Relaxed structures: MgAl2C2

Biaxial strain was applied to MgAl2C2 in the (11-20) plane. Positive strain is tensile. The atoms and the rest of the lattice relaxed, so that the only stress is the imposed one.

MgAl2C2 (P-3m1), relaxed in PBE+D3(BJ) (GPAW):
{"group": "P-3m1", "cell": {"a": 3.367, "c": 5.735}, "sites": [["Al", "2d", "1/3", "2/3", 0.6507], ["C", "2d", "1/3", "2/3", 0.2673], ["Mg", "1a", 0, 0, 0]]}

MgAl2C2 (P-3m1), -1.6% biaxial strain in the (11-20) plane, relaxed in PBEsol (Quantum ESPRESSO):
{"group": "C2/m", "cell": {"a": 5.752, "b": 3.398, "c": 5.68, "beta": 90.0}, "sites": [["Al", "4i", 0.1673, 0.5, 0.3494], ["C", "4i", 0.1689, 0.5, 0.7325], ["Mg", "2a", 0, 0, 0]]}

MgAl2C2 (P-3m1), -1.6% biaxial strain in the (11-20) plane, relaxed in PBE+D3(BJ) (GPAW):
{"group": "C2/m", "cell": {"a": 5.738, "b": 3.39, "c": 5.643, "beta": 90.0}, "sites": [["Al", "4i", 0.1673, 0.5, 0.3488], ["C", "4i", 0.1689, 0.5, 0.7344], ["Mg", "2a", 0, 0, 0]]}

MgAl2C2 (P-3m1), -0.8% biaxial strain in the (11-20) plane, relaxed in PBEsol (Quantum ESPRESSO):
{"group": "C2/m", "cell": {"a": 5.798, "b": 3.386, "c": 5.726, "beta": 90.0}, "sites": [["Al", "4i", 0.1669, 0.5, 0.3497], ["C", "4i", 0.1678, 0.5, 0.7317], ["Mg", "2a", 0, 0, 0]]}

MgAl2C2 (P-3m1), -0.8% biaxial strain in the (11-20) plane, relaxed in PBE+D3(BJ) (GPAW):
{"group": "C2/m", "cell": {"a": 5.784, "b": 3.378, "c": 5.689, "beta": 90.0}, "sites": [["Al", "4i", 0.167, 0.5, 0.3491], ["C", "4i", 0.1678, 0.5, 0.7335], ["Mg", "2a", 0, 0, 0]]}

MgAl2C2 (P-3m1), +0.8% biaxial strain in the (11-20) plane, relaxed in PBEsol (Quantum ESPRESSO):
{"group": "C2/m", "cell": {"a": 5.892, "b": 3.364, "c": 5.818, "beta": 90.0}, "sites": [["Al", "4i", 0.1664, 0.5, 0.3502], ["C", "4i", 0.1656, 0.5, 0.7299], ["Mg", "2a", 0, 0, 0]]}

MgAl2C2 (P-3m1), +0.8% biaxial strain in the (11-20) plane, relaxed in PBE+D3(BJ) (GPAW):
{"group": "C2/m", "cell": {"a": 5.878, "b": 3.356, "c": 5.781, "beta": 90.0}, "sites": [["Al", "4i", 0.1664, 0.5, 0.3496], ["C", "4i", 0.1656, 0.5, 0.7318], ["Mg", "2a", 0, 0, 0]]}

MgAl2C2 (P-3m1), +1.6% biaxial strain in the (11-20) plane, relaxed in PBEsol (Quantum ESPRESSO):
{"group": "C2/m", "cell": {"a": 5.939, "b": 3.354, "c": 5.865, "beta": 90.0}, "sites": [["Al", "4i", 0.1662, 0.5, 0.3504], ["C", "4i", 0.1645, 0.5, 0.7289], ["Mg", "2a", 0, 0, 0]]}

MgAl2C2 (P-3m1), +1.6% biaxial strain in the (11-20) plane, relaxed in PBE+D3(BJ) (GPAW):
{"group": "C2/m", "cell": {"a": 5.924, "b": 3.346, "c": 5.826, "beta": 90.0}, "sites": [["Al", "4i", 0.1662, 0.5, 0.3498], ["C", "4i", 0.1646, 0.5, 0.7308], ["Mg", "2a", 0, 0, 0]]}

MgAl2C2 (P-3m1), +1.6% biaxial strain in the (11-20) plane, other dimensions held, relaxed in PBEsol (Quantum ESPRESSO):
{"group": "C2/m", "cell": {"a": 5.939, "b": 3.375, "c": 5.865, "beta": 90.0}, "sites": [["Al", "4i", 0.1664, 0.5, 0.3505], ["C", "4i", 0.1651, 0.5, 0.7284], ["Mg", "2a", 0, 0, 0]]}

MgAl2C2 (P-3m1), +1.6% biaxial strain in the (11-20) plane, other dimensions held, relaxed in PBE+D3(BJ) (GPAW):
{"group": "C2/m", "cell": {"a": 5.924, "b": 3.367, "c": 5.826, "beta": 90.0}, "sites": [["Al", "4i", 0.1663, 0.5, 0.3499], ["C", "4i", 0.1652, 0.5, 0.7304], ["Mg", "2a", 0, 0, 0]]}
